Relaxed structures: HfWTi2O8

In HfWTi2O8, every Ti atom was replaced by V, Nb, Ru or Sn. Each began in the structure of HfWTi2O8, and the atoms and the lattice relaxed within its symmetry.

HfWSn2O8 (Pmmm), held on the lattice of HfWTi2O8, relaxed in PBEsol (Quantum ESPRESSO):
{"group": "Pmmm", "cell": {"a": 3.013, "b": 6.588, "c": 6.718}, "sites": [["Hf", "1e", 0, 0.5, 0], ["O", "2o", 0.5, 0.3009, 0], ["O", "2p", 0.5, 0.2085, 0.5], ["O", "2q", 0, 0, 0.2005], ["O", "2r", 0, 0.5, 0.3004], ["Sn", "1b", 0.5, 0, 0], ["Sn", "1c", 0, 0, 0.5], ["W", "1h", 0.5, 0.5, 0.5]]}
